Relaxed structures from a DFT study of interstitial Co in ZrO2 (P42/nmc)

They can include metastable forms and reference structures, such as a clean host or a free molecule. Learned potentials proposed many of the starting structures, and made any amorphous part.

A periodic cell (CoO40Zr20, charge +3), relaxed in r2SCAN:
61
Lattice="3.6008 7.2017 -5.2272 3.6008 7.2017 5.2272 7.2017 -3.6008 -5.2272" pbc="T T T"
O 9.924 2.761 -8.115
O 8.112 4.489 -7.675
Zr 6.303 4.471 -6.593
Zr 9.954 4.5 -6.567
O 6.321 6.2 -5.584
O 6.25 2.701 -5.507
O 9.954 2.701 -5.504
O 9.84 6.361 -5.498
O 13.66 9.962 -5.509
O 8.024 0.976 -5.136
O 4.476 4.427 -5.077
O 8.179 4.428 -5.135
O 11.72 8.186 -5.084
O 4.911 8.096 -4.659
O 7.692 8.107 -4.661
Zr 8.052 -0.728 -4.048
Zr 8.107 2.702 -4.004
Zr 4.456 6.131 -4.005
Zr 8.161 6.131 -4.045
Zr 8.156 10.07 -4.004
Zr 4.54 2.695 -3.877
Zr 11.709 6.422 -3.893
Zr 11.707 9.901 -3.907
Co 6.302 8.099 -3.347
O 6.316 6.233 -3.046
O 6.293 9.963 -3.045
O 6.363 -0.978 -2.875
O 2.703 2.646 -2.901
O 6.351 2.683 -2.875
O 9.86 2.716 -2.872
O 9.847 6.379 -2.876
O 9.886 9.837 -2.89
O 8.153 0.876 -2.506
O 4.512 4.491 -2.46
O 8.06 4.524 -2.504
O 8.097 11.709 -2.461
O 11.701 8.113 -2.448
O 4.554 0.896 -2.212
O 4.761 8.053 -2.196
O 7.847 8.139 -2.198
Zr 6.422 0.887 -1.414
Zr 2.707 4.533 -1.366
Zr 9.79 4.513 -1.413
Zr 2.703 0.9 -1.309
Zr 6.274 4.447 -1.322
Zr 9.859 8.104 -1.341
Zr 6.335 11.758 -1.321
Zr 6.304 8.103 -0.811
O 2.672 2.802 -0.357
O 6.144 2.641 -0.287
O 9.969 6.242 -0.27
O 6.351 6.208 -0.188
O 6.251 9.995 -0.19
O 8.086 4.418 0.144
O 4.524 4.572 0.151
O 4.458 8.143 0.389
O 8.146 8.058 0.388
Zr 8.103 6.179 1.336
Zr 4.469 6.303 1.35
O 6.305 6.351 2.328
O 4.454 8.107 3.016

A periodic cell (CoO40Zr20, charge +3, atomic moments summing to 1.9 μB), relaxed in r2SCAN:
61
Lattice="3.6008 7.2017 -5.2272 3.6008 7.2017 5.2272 7.2017 -3.6008 -5.2272" pbc="T T T"
O 9.887 2.72 -8.102
O 8.096 4.491 -7.679
Zr 6.295 4.487 -6.578
Zr 9.916 4.477 -6.573
O 6.34 6.219 -5.563
O 6.243 2.697 -5.503
O 9.948 2.694 -5.478
O 9.873 6.323 -5.496
O 13.646 9.978 -5.48
O 8.033 0.962 -5.103
O 4.472 4.449 -5.056
O 8.144 4.421 -5.117
O 11.721 8.176 -5.063
O 7.885 8.103 -4.807
O 4.908 8.1 -4.684
Zr 8.205 6.141 -4.064
Zr 8.006 -0.741 -4.011
Zr 8.101 2.697 -3.99
Zr 4.421 6.147 -3.965
Zr 8.191 10.056 -4.013
Zr 4.544 2.677 -3.897
Zr 11.728 6.413 -3.889
Zr 11.692 9.912 -3.915
Co 6.363 8.101 -3.45
O 6.319 6.324 -3.015
O 6.286 9.874 -3.016
O 6.315 -0.941 -2.876
O 2.717 2.67 -2.891
O 6.347 2.673 -2.867
O 9.869 6.35 -2.872
O 9.895 9.846 -2.881
O 9.847 2.719 -2.847
O 8.147 0.845 -2.467
O 8.047 4.547 -2.502
O 4.53 4.519 -2.449
O 11.696 8.098 -2.425
O 8.074 11.686 -2.448
O 4.547 0.895 -2.298
O 7.897 8.138 -2.264
O 4.6 8.045 -2.179
Zr 6.38 0.876 -1.391
Zr 9.788 4.527 -1.414
Zr 2.721 0.903 -1.326
Zr 2.707 4.519 -1.348
Zr 6.286 4.454 -1.311
Zr 9.865 8.106 -1.344
Zr 6.33 11.781 -1.29
Zr 6.25 8.107 -0.906
O 6.202 2.668 -0.277
O 2.711 2.786 -0.333
O 9.975 6.247 -0.262
O 6.337 6.232 -0.208
O 6.26 9.983 -0.209
O 8.091 4.443 0.145
O 4.538 4.567 0.166
O 8.118 8.063 0.324
O 4.51 8.136 0.421
Zr 8.072 6.215 1.324
Zr 4.459 6.304 1.354
O 6.288 6.329 2.339
O 4.462 8.099 3.033

A periodic cell (CoO40Zr20, charge +1, atomic moments summing to 2 μB), relaxed in r2SCAN:
61
Lattice="3.6008 7.2017 -5.2272 3.6008 7.2017 5.2272 7.2017 -3.6008 -5.2272" pbc="T T T"
O 9.907 2.732 -8.116
O 8.112 4.502 -7.623
Zr 9.947 4.5 -6.576
Zr 6.322 4.475 -6.55
O 6.284 6.249 -5.557
O 6.257 2.684 -5.51
O 9.924 2.719 -5.504
O 9.866 6.309 -5.496
O 13.562 9.905 -5.508
O 8.078 0.954 -5.047
O 4.482 4.446 -5.046
O 8.105 4.458 -5.039
O 11.681 8.131 -5.013
O 7.941 8.098 -4.852
Zr 8.063 -0.79 -3.983
Zr 8.117 2.702 -3.952
Zr 4.465 6.187 -3.986
Zr 8.152 6.198 -3.972
Zr 8.15 10.011 -3.982
Zr 4.52 2.694 -3.902
Zr 11.711 6.362 -3.903
Zr 11.713 9.897 -3.929
Co 6.3 8.104 -3.499
O 6.307 6.145 -2.958
O 6.308 10.064 -2.967
O 6.321 -0.934 -2.872
O 2.695 2.646 -2.9
O 6.326 2.743 -2.891
O 9.898 2.656 -2.887
O 9.893 6.343 -2.874
O 9.91 9.863 -2.894
O 8.084 0.912 -2.407
O 4.474 4.475 -2.417
O 8.138 4.486 -2.399
O 11.707 8.103 -2.401
O 8.147 11.726 -2.417
O 4.544 0.925 -2.294
O 4.617 8.093 -2.277
O 7.996 8.113 -2.28
Zr 6.29 4.483 -1.365
Zr 9.873 8.105 -1.353
Zr 6.334 11.71 -1.364
Zr 2.707 0.903 -1.326
Zr 6.35 0.893 -1.329
Zr 2.696 4.529 -1.328
Zr 9.877 4.503 -1.318
Zr 6.305 8.096 -1.015
O 6.233 2.694 -0.286
O 2.683 2.755 -0.333
O 9.935 6.292 -0.267
O 6.318 6.237 -0.22
O 6.269 9.955 -0.231
O 4.498 4.547 0.184
O 8.115 4.469 0.218
O 4.497 8.121 0.329
O 8.096 8.074 0.334
O 1.037 0.902 0.377
Zr 8.108 6.236 1.326
Zr 4.504 6.299 1.324
O 6.32 6.358 2.333
O 4.469 8.089 2.931

A periodic cell (CoO40Zr20, charge -1), relaxed in r2SCAN:
61
Lattice="3.6008 7.2017 -5.2272 3.6008 7.2017 5.2272 7.2017 -3.6008 -5.2272" pbc="T T T"
O 9.792 2.74 -8.035
O 8.072 4.547 -7.59
Zr 6.29 4.441 -6.551
Zr 9.86 4.474 -6.514
O 6.385 6.254 -5.668
O 6.288 2.67 -5.484
O 9.915 2.667 -5.455
O 9.878 6.284 -5.456
O 13.465 9.897 -5.436
O 8.123 4.421 -4.972
O 4.478 4.464 -4.984
O 8.083 0.874 -4.928
O 8.096 8.08 -4.949
O 11.699 8.071 -4.93
Co 6.281 7.668 -4.275
Zr 4.51 2.642 -3.962
Zr 8.16 -1.002 -3.922
Zr 8.098 2.64 -3.88
Zr 4.341 6.192 -3.857
Zr 8.204 6.178 -3.903
Zr 11.719 6.254 -3.929
Zr 8.007 9.847 -3.905
Zr 11.618 9.891 -3.923
O 2.706 2.679 -2.91
O 9.903 2.718 -2.857
O 6.276 2.817 -2.897
O 6.288 6.216 -2.949
O 9.868 9.918 -2.872
O 6.324 -0.905 -2.839
O 9.944 6.319 -2.822
O 6.274 10.185 -2.799
O 4.572 0.942 -2.401
O 8.055 1.038 -2.285
O 4.429 4.532 -2.34
O 8.126 4.517 -2.329
O 4.433 8.084 -2.337
O 8.136 8.129 -2.33
O 11.692 8.104 -2.328
O 8.127 11.814 -2.336
Zr 2.725 0.894 -1.463
Zr 6.285 8.081 -1.423
Zr 6.31 0.871 -1.285
Zr 2.658 4.503 -1.273
Zr 6.266 4.485 -1.307
Zr 9.912 4.454 -1.305
Zr 9.906 8.052 -1.277
Zr 6.31 11.689 -1.284
O 6.255 6.308 -0.353
O 2.678 2.723 -0.301
O 6.312 2.672 -0.272
O 6.297 9.859 -0.273
O 9.915 6.243 -0.235
O 8.141 8.06 0.247
O 0.885 0.832 0.261
O 4.524 4.468 0.264
O 8.048 4.49 0.263
O 4.442 8.094 0.253
Zr 4.499 6.273 1.276
Zr 8.154 6.276 1.3
O 6.326 6.406 2.22
O 4.474 8.105 2.842

A periodic cell (CoO40Zr20, atomic moments summing to 1.1 μB), relaxed in r2SCAN:
61
Lattice="3.6008 7.2017 -5.2272 3.6008 7.2017 5.2272 7.2017 -3.6008 -5.2272" pbc="T T T"
O 9.829 2.713 -8.045
O 8.08 4.526 -7.591
Zr 6.31 4.445 -6.529
Zr 9.88 4.453 -6.524
O 6.384 6.285 -5.66
O 9.926 2.649 -5.471
O 6.285 2.663 -5.457
O 9.92 6.242 -5.451
O 13.445 9.873 -5.453
O 8.12 4.428 -4.971
O 4.495 4.485 -4.98
O 8.129 0.865 -4.95
O 8.249 8.064 -4.898
O 11.67 8.071 -4.94
Co 6.283 7.98 -4.479
Zr 4.524 2.666 -3.953
Zr 8.11 -0.939 -3.858
Zr 8.094 2.636 -3.895
Zr 4.356 6.222 -3.878
Zr 8.178 6.196 -3.918
Zr 11.689 6.268 -3.925
Zr 8.076 9.868 -3.854
Zr 11.66 9.883 -3.918
O 6.281 6.416 -3.045
O 2.712 2.693 -2.894
O 9.88 2.697 -2.854
O 6.295 2.791 -2.875
O 6.295 -0.921 -2.818
O 9.906 6.332 -2.833
O 9.909 9.882 -2.831
O 6.289 10.131 -2.793
O 4.586 0.935 -2.406
O 8.053 0.961 -2.318
O 4.469 4.544 -2.348
O 8.087 4.56 -2.344
O 4.474 8.118 -2.306
O 11.711 8.063 -2.324
O 8.094 8.156 -2.299
O 8.144 11.77 -2.348
Zr 2.711 0.847 -1.622
Zr 6.275 4.427 -1.305
Zr 9.877 4.476 -1.269
Zr 6.283 8.077 -1.304
Zr 9.899 8.07 -1.308
Zr 6.312 11.679 -1.3
Zr 6.311 0.848 -1.249
Zr 2.683 4.417 -1.25
O 6.251 6.259 -0.387
O 2.682 2.568 -0.25
O 6.327 2.686 -0.244
O 9.864 6.294 -0.234
O 6.284 9.889 -0.244
O 0.728 0.85 0.324
O 4.465 4.438 0.252
O 8.087 4.48 0.258
O 4.499 8.072 0.271
O 8.065 8.076 0.26
Zr 4.454 6.248 1.261
Zr 8.165 6.27 1.284
O 6.309 6.384 2.185
O 4.431 8.11 2.842

A periodic cell (CoO40Zr20, charge +2, atomic moments summing to 1 μB), relaxed in r2SCAN:
61
Lattice="3.6008 7.2017 -5.2272 3.6008 7.2017 5.2272 7.2017 -3.6008 -5.2272" pbc="T T T"
O 9.924 2.743 -8.125
O 8.128 4.503 -7.64
Zr 6.311 4.473 -6.581
Zr 9.96 4.504 -6.574
O 6.293 6.222 -5.567
O 6.268 2.695 -5.497
O 9.956 2.713 -5.517
O 9.838 6.344 -5.501
O 13.585 9.913 -5.521
O 8.077 0.965 -5.1
O 4.487 4.44 -5.065
O 8.155 4.445 -5.088
O 11.697 8.147 -5.062
O 7.734 8.099 -4.689
Zr 8.059 -0.775 -4.047
Zr 8.111 2.699 -3.983
Zr 4.462 6.176 -4.02
Zr 8.16 6.158 -3.998
Zr 8.156 10.035 -3.977
Zr 4.529 2.713 -3.883
Zr 11.716 6.382 -3.9
Zr 11.722 9.892 -3.923
Co 6.256 8.099 -3.373
O 6.31 6.227 -3.007
O 6.291 9.973 -3.014
O 6.352 -0.948 -2.881
O 2.703 2.668 -2.892
O 6.344 2.697 -2.876
O 9.88 2.706 -2.887
O 9.882 6.343 -2.883
O 9.915 9.889 -2.897
O 8.139 0.894 -2.477
O 4.511 4.487 -2.437
O 8.089 4.517 -2.441
O 11.705 8.113 -2.438
O 8.102 11.705 -2.441
O 4.707 8.075 -2.26
O 4.543 0.898 -2.2
O 7.998 8.154 -2.18
Zr 6.411 0.885 -1.398
Zr 2.706 4.525 -1.356
Zr 9.846 4.512 -1.365
Zr 2.69 0.897 -1.305
Zr 6.281 4.453 -1.324
Zr 9.886 8.115 -1.347
Zr 6.325 11.727 -1.341
Zr 6.343 8.099 -0.915
O 6.173 2.646 -0.282
O 2.672 2.774 -0.346
O 9.925 6.288 -0.276
O 6.343 6.217 -0.204
O 6.27 9.979 -0.205
O 8.1 4.437 0.185
O 4.513 4.552 0.17
O 4.484 8.136 0.338
O 1.059 0.898 0.393
O 8.098 8.073 0.419
Zr 8.103 6.199 1.341
Zr 4.482 6.307 1.327
O 6.303 6.329 2.337
O 4.465 8.103 2.935

A periodic cell (CoO40Zr20, charge +2, atomic moments summing to 3 μB), relaxed in r2SCAN:
61
Lattice="3.6008 7.2017 -5.2272 3.6008 7.2017 5.2272 7.2017 -3.6008 -5.2272" pbc="T T T"
O 9.881 2.722 -8.087
O 8.098 4.517 -7.614
Zr 9.927 4.494 -6.568
Zr 6.314 4.501 -6.529
O 6.278 2.691 -5.487
O 9.933 2.708 -5.488
O 6.306 6.291 -5.515
O 9.868 6.313 -5.477
O 13.565 9.906 -5.483
O 8.094 0.938 -5.028
O 4.49 4.455 -5.024
O 8.116 4.459 -5.029
O 11.7 8.131 -5.012
O 7.989 8.102 -4.882
Zr 8.211 6.188 -3.951
Zr 7.997 -0.791 -3.949
Zr 4.535 2.671 -3.911
Zr 8.103 2.698 -3.946
Zr 4.409 6.169 -3.948
Zr 11.73 6.354 -3.915
Zr 11.705 9.901 -3.921
Zr 8.198 10.032 -3.948
Co 6.304 8.102 -3.772
O 6.283 -0.918 -2.855
O 2.709 2.664 -2.882
O 6.33 2.727 -2.862
O 9.877 2.671 -2.862
O 6.304 6.297 -2.939
O 9.925 6.318 -2.855
O 6.302 9.906 -2.937
O 9.927 9.879 -2.859
O 8.096 0.868 -2.399
O 4.492 4.511 -2.402
O 8.113 4.533 -2.4
O 11.711 8.086 -2.387
O 8.115 11.692 -2.403
O 4.539 0.923 -2.342
O 4.574 8.102 -2.333
O 8.034 8.103 -2.33
Zr 2.704 0.9 -1.393
Zr 6.334 0.894 -1.323
Zr 2.692 4.499 -1.301
Zr 6.286 4.492 -1.33
Zr 9.875 4.507 -1.324
Zr 9.881 8.108 -1.341
Zr 6.321 11.712 -1.33
Zr 6.305 8.103 -1.115
O 2.705 2.709 -0.286
O 6.246 2.696 -0.254
O 6.322 6.268 -0.235
O 9.942 6.289 -0.25
O 6.289 9.935 -0.233
O 4.518 4.546 0.204
O 8.107 4.47 0.214
O 1.017 0.897 0.343
O 4.505 8.125 0.281
O 8.1 8.077 0.284
Zr 8.078 6.246 1.313
Zr 4.47 6.33 1.315
O 6.295 6.336 2.345
O 4.468 8.08 2.885

A periodic cell (CoO40Zr20, charge +4, atomic moments summing to 1 μB), relaxed in r2SCAN:
61
Lattice="3.6008 7.2017 -5.2272 3.6008 7.2017 5.2272 7.2017 -3.6008 -5.2272" pbc="T T T"
O 9.918 2.765 -8.098
O 8.103 4.489 -7.686
Zr 6.291 4.476 -6.593
Zr 9.942 4.486 -6.573
O 6.336 6.193 -5.577
O 6.239 2.709 -5.488
O 9.968 2.692 -5.487
O 9.84 6.362 -5.49
O 13.676 9.991 -5.488
O 8.015 0.986 -5.156
O 8.191 4.415 -5.155
O 4.467 4.434 -5.077
O 11.729 8.197 -5.101
O 4.943 8.094 -4.653
O 7.662 8.108 -4.653
Zr 8.008 -0.713 -4.068
Zr 8.2 6.113 -4.067
Zr 8.106 2.7 -4.01
Zr 4.425 6.121 -3.995
Zr 8.185 10.08 -3.995
Zr 4.557 2.693 -3.875
Zr 11.727 6.429 -3.892
Zr 11.706 9.901 -3.898
Co 6.303 8.101 -3.376
O 6.327 6.328 -3.06
O 6.281 9.873 -3.061
O 6.354 -0.979 -2.87
O 2.72 2.654 -2.898
O 9.854 6.38 -2.87
O 9.891 9.834 -2.871
O 6.365 2.662 -2.849
O 9.844 2.738 -2.848
O 8.184 0.843 -2.534
O 4.543 4.515 -2.47
O 8.026 4.557 -2.531
O 11.709 8.113 -2.459
O 8.066 11.687 -2.47
O 4.559 0.885 -2.206
O 4.762 8.044 -2.199
O 7.845 8.159 -2.199
Zr 6.44 0.868 -1.437
Zr 2.717 4.526 -1.365
Zr 9.77 4.532 -1.437
Zr 2.702 0.9 -1.326
Zr 6.277 4.411 -1.283
Zr 9.869 8.117 -1.347
Zr 6.332 11.794 -1.284
Zr 6.303 8.101 -0.789
O 2.668 2.807 -0.35
O 6.132 2.611 -0.263
O 9.97 6.24 -0.263
O 6.356 6.201 -0.194
O 6.248 10.002 -0.195
O 8.079 4.404 0.127
O 4.537 4.565 0.15
O 4.467 8.146 0.391
O 8.139 8.056 0.391
Zr 8.082 6.172 1.335
Zr 4.451 6.306 1.351
O 6.287 6.344 2.33
O 4.448 8.118 3.022

A periodic cell (CoO40Zr20, charge +4, atomic moments summing to 2.9 μB), relaxed in r2SCAN:
61
Lattice="3.6008 7.2017 -5.2272 3.6008 7.2017 5.2272 7.2017 -3.6008 -5.2272" pbc="T T T"
O 9.901 2.74 -8.094
O 8.102 4.49 -7.689
Zr 6.284 4.484 -6.595
Zr 9.941 4.469 -6.581
O 6.342 6.202 -5.566
O 6.235 2.715 -5.476
O 9.972 2.685 -5.475
O 9.869 6.335 -5.497
O 13.644 9.992 -5.477
O 8.026 0.988 -5.158
O 8.179 4.409 -5.16
O 4.461 4.45 -5.079
O 11.725 8.187 -5.102
O 4.866 8.095 -4.697
O 7.756 8.107 -4.707
Zr 7.972 -0.726 -4.102
Zr 8.235 6.125 -4.108
Zr 8.105 2.699 -4.013
Zr 4.392 6.144 -4.007
Zr 8.218 10.057 -4.011
Zr 4.567 2.699 -3.876
Zr 11.739 6.42 -3.883
Zr 11.704 9.902 -3.911
Co 6.308 8.101 -3.365
O 6.34 6.389 -3.065
O 6.267 9.813 -3.067
O 6.343 -0.971 -2.878
O 2.738 2.685 -2.885
O 9.861 6.374 -2.878
O 9.906 9.857 -2.867
O 6.376 2.65 -2.836
O 9.832 2.75 -2.834
O 8.195 0.807 -2.538
O 4.572 4.548 -2.473
O 8.013 4.593 -2.539
O 11.708 8.111 -2.459
O 8.036 11.654 -2.473
O 4.554 0.874 -2.22
O 4.694 8.007 -2.152
O 7.903 8.198 -2.156
Zr 6.434 0.851 -1.44
Zr 2.724 4.517 -1.367
Zr 9.773 4.549 -1.441
Zr 9.869 8.131 -1.354
Zr 2.705 0.9 -1.315
Zr 6.289 4.402 -1.27
Zr 6.32 11.804 -1.269
Zr 6.298 8.102 -0.789
O 6.168 2.613 -0.254
O 2.667 2.798 -0.339
O 9.944 6.264 -0.269
O 6.356 6.202 -0.196
O 6.249 10.002 -0.196
O 8.084 4.415 0.124
O 4.545 4.55 0.148
O 4.492 8.136 0.423
O 8.114 8.066 0.415
Zr 8.068 6.183 1.341
Zr 4.439 6.298 1.352
O 6.268 6.315 2.343
O 4.453 8.13 3.017

A periodic cell (CoO40Zr20, charge +5), relaxed in r2SCAN:
61
Lattice="3.6008 7.2017 -5.2272 3.6008 7.2017 5.2272 7.2017 -3.6008 -5.2272" pbc="T T T"
O 9.795 2.576 -7.984
O 8.087 4.536 -7.672
Zr 6.3 4.416 -6.566
Zr 9.783 4.528 -6.515
O 6.87 6.679 -5.534
O 6.31 2.573 -5.435
O 9.861 2.701 -5.434
O 9.761 6.357 -5.387
O 13.559 9.981 -5.351
O 8.219 0.715 -5.064
O 7.999 4.348 -5.086
O 4.685 4.599 -5.059
O 11.69 8.159 -5.069
Co 6.49 8.094 -4.307
Zr 8.095 2.531 -3.995
Zr 4.554 2.64 -4.005
Zr 8.16 5.97 -3.911
Zr 11.626 6.391 -3.942
Zr 11.628 9.894 -3.872
Zr 8.139 10.233 -3.869
Zr 7.905 -0.985 -3.83
Zr 4.328 6.245 -3.828
O 8.269 8.108 -3.703
O 6.283 6.658 -3.087
O 6.262 9.52 -3.064
O 2.673 2.742 -2.926
O 6.194 -0.866 -2.786
O 6.362 2.627 -2.816
O 9.794 2.724 -2.794
O 9.881 6.252 -2.758
O 9.896 10.035 -2.761
O 4.517 0.948 -2.497
O 4.548 4.542 -2.454
O 8.174 0.738 -2.441
O 7.982 4.55 -2.412
O 4.31 8.067 -2.384
O 11.654 8.058 -2.42
O 7.991 11.71 -2.422
O 8.152 8.126 -2.197
Zr 2.645 0.906 -1.702
Zr 6.365 0.869 -1.442
Zr 2.73 4.49 -1.371
Zr 9.781 4.48 -1.392
Zr 6.145 8.109 -1.258
Zr 6.229 4.348 -1.229
Zr 10.018 7.951 -1.206
Zr 6.302 11.829 -1.201
O 6.251 6.269 -0.351
O 3.173 2.369 -0.289
O 6.381 9.974 -0.33
O 6.071 2.574 -0.167
O 9.912 6.159 -0.132
O 4.43 4.601 0.131
O 1.153 0.851 0.245
O 7.963 4.408 0.177
O 8.059 8.04 0.158
O 4.488 8.185 0.188
Zr 7.997 6.245 1.238
Zr 4.371 6.403 1.252
O 6.21 6.274 2.312
O 4.379 8.085 2.743

A periodic cell (CoO40Zr20, charge +7, atomic moments summing to 1.9 μB), relaxed in r2SCAN:
61
Lattice="3.6008 7.2017 -5.2272 3.6008 7.2017 5.2272 7.2017 -3.6008 -5.2272" pbc="T T T"
O 9.782 2.601 -7.962
O 8.074 4.523 -7.704
Zr 6.293 4.358 -6.579
Zr 9.77 4.547 -6.522
O 6.96 6.777 -5.509
O 6.316 2.546 -5.405
O 9.843 2.733 -5.407
O 9.771 6.361 -5.352
O 13.582 10.012 -5.316
O 8.253 0.685 -5.088
O 7.969 4.372 -5.11
O 4.711 4.626 -5.083
O 11.699 8.172 -5.102
Co 6.532 8.089 -4.336
Zr 8.088 2.527 -4.001
Zr 4.562 2.632 -4.012
Zr 8.217 5.948 -3.902
Zr 11.62 6.411 -3.947
Zr 11.61 9.899 -3.881
Zr 8.178 10.258 -3.86
Zr 7.856 -0.971 -3.793
Zr 4.3 6.229 -3.813
O 8.289 8.105 -3.666
O 6.297 6.715 -3.116
O 6.275 9.458 -3.098
O 2.662 2.754 -2.885
O 6.363 2.613 -2.783
O 9.768 2.716 -2.762
O 6.162 -0.86 -2.742
O 9.875 6.258 -2.713
O 9.885 10.011 -2.739
O 8.184 0.704 -2.461
O 4.501 0.956 -2.531
O 4.545 4.563 -2.485
O 11.635 8.081 -2.453
O 7.949 4.545 -2.439
O 4.306 8.075 -2.404
O 7.98 11.716 -2.443
O 8.152 8.128 -2.209
Zr 2.615 0.909 -1.8
Zr 6.377 0.878 -1.439
Zr 9.729 4.471 -1.402
Zr 2.7 4.574 -1.403
Zr 6.21 4.328 -1.229
Zr 10.035 7.919 -1.178
Zr 6.137 8.109 -1.209
Zr 6.312 11.857 -1.185
O 3.278 2.249 -0.253
O 6.221 6.256 -0.339
O 6.404 9.984 -0.316
O 6.078 2.576 -0.13
O 9.937 6.121 -0.087
O 7.958 4.406 0.137
O 4.381 4.578 0.1
O 8.064 8.017 0.137
O 1.237 0.851 0.224
O 4.494 8.195 0.183
Zr 7.974 6.229 1.231
Zr 4.341 6.399 1.246
O 6.198 6.275 2.344
O 4.344 8.083 2.717

A periodic cell (CoO40Zr20, charge +6, atomic moments summing to 1 μB), relaxed in r2SCAN:
61
Lattice="3.6008 7.2017 -5.2272 3.6008 7.2017 5.2272 7.2017 -3.6008 -5.2272" pbc="T T T"
O 9.785 2.581 -7.966
O 8.081 4.525 -7.69
Zr 6.295 4.384 -6.58
Zr 9.777 4.535 -6.515
O 6.932 6.741 -5.524
O 6.31 2.558 -5.424
O 9.853 2.718 -5.417
O 9.773 6.358 -5.371
O 13.583 10.003 -5.331
O 8.229 0.706 -5.074
O 7.979 4.358 -5.104
O 4.695 4.606 -5.073
O 11.701 8.168 -5.081
Co 6.489 8.094 -4.309
Zr 8.089 2.533 -4
Zr 4.558 2.629 -4.02
Zr 8.19 5.959 -3.918
Zr 11.628 6.402 -3.941
Zr 11.617 9.898 -3.876
Zr 8.157 10.25 -3.873
Zr 7.872 -0.962 -3.801
Zr 4.308 6.221 -3.813
O 8.25 8.108 -3.69
O 6.287 6.682 -3.107
O 6.264 9.49 -3.084
O 2.674 2.748 -2.909
O 6.171 -0.867 -2.761
O 6.362 2.623 -2.802
O 9.777 2.721 -2.775
O 9.889 10.02 -2.754
O 9.878 6.258 -2.74
O 4.519 0.951 -2.539
O 4.547 4.556 -2.465
O 8.176 0.718 -2.446
O 7.963 4.552 -2.431
O 4.306 8.069 -2.384
O 11.646 8.065 -2.432
O 7.982 11.714 -2.434
O 8.143 8.129 -2.213
Zr 2.655 0.912 -1.75
Zr 6.364 0.875 -1.441
Zr 2.714 4.534 -1.38
Zr 9.754 4.476 -1.405
Zr 6.223 4.339 -1.23
Zr 10.021 7.932 -1.198
Zr 6.138 8.107 -1.235
Zr 6.309 11.845 -1.187
O 3.236 2.303 -0.269
O 6.238 6.262 -0.345
O 6.39 9.976 -0.325
O 6.079 2.576 -0.15
O 9.936 6.135 -0.108
O 4.407 4.596 0.115
O 8.064 8.023 0.133
O 7.965 4.406 0.152
O 4.495 8.188 0.195
O 1.206 0.851 0.265
Zr 7.983 6.236 1.23
Zr 4.356 6.404 1.259
O 6.207 6.273 2.327
O 4.37 8.082 2.749

A periodic cell (CoO40Zr20, charge +7, atomic moments summing to 1.9 μB), relaxed in r2SCAN:
61
Lattice="3.6008 7.2017 -5.2272 3.6008 7.2017 5.2272 7.2017 -3.6008 -5.2272" pbc="T T T"
O 9.915 2.763 -7.994
Zr 10.182 4.399 -6.526
Zr 6.004 4.548 -6.497
O 8.097 4.5 -6.514
O 6.233 2.707 -5.568
O 6.255 6.416 -5.588
O 9.954 2.599 -5.359
O 9.937 6.187 -5.383
O 13.418 9.988 -5.42
O 8.009 0.841 -5.11
O 4.427 4.586 -5.079
O 11.617 8.003 -5.141
O 8.289 8.242 -5.121
O 8.027 4.507 -5.03
Zr 8.023 2.584 -3.979
Zr 4.391 2.799 -3.995
Zr 11.739 6.174 -4.028
Zr 4.507 6.445 -4.046
Zr 11.851 9.632 -3.952
Zr 8.051 -0.894 -3.922
Zr 8.255 6.41 -3.936
Zr 7.934 9.894 -3.868
O 9.941 10.349 -3.14
O 6.232 2.691 -2.92
O 6.341 6.398 -2.95
O 2.619 2.742 -2.791
O 9.789 2.743 -2.779
O 10.011 6.294 -2.776
O 6.234 9.832 -2.765
O 6.307 -0.892 -2.711
O 8.166 4.582 -2.641
O 4.55 8.098 -2.556
O 4.426 0.9 -2.474
O 8.063 0.92 -2.515
O 4.403 4.543 -2.536
O 8.219 8.195 -2.528
O 11.624 8.212 -2.471
O 7.897 11.71 -2.467
Zr 6.297 4.547 -1.846
Zr 9.999 4.51 -1.466
Zr 6.3 0.763 -1.354
Zr 2.598 4.55 -1.44
Zr 6.382 8.171 -1.414
Zr 6.172 11.756 -1.319
Zr 2.731 1.084 -1.236
Zr 9.895 8.006 -1.235
O 6.918 3.15 -0.364
O 6.862 5.94 -0.343
O 9.749 6.244 -0.155
O 6.265 9.932 -0.215
O 2.808 2.848 -0.136
O 0.9 1.029 0.059
O 4.68 7.938 0.067
O 8.034 8.205 0.073
O 4.866 4.507 0.242
Co 6.599 4.524 0.849
O 8.29 4.529 1.281
Zr 8.215 6.631 1.317
Zr 4.285 6.284 1.372
O 6.329 5.888 2.103
O 4.588 7.952 2.704
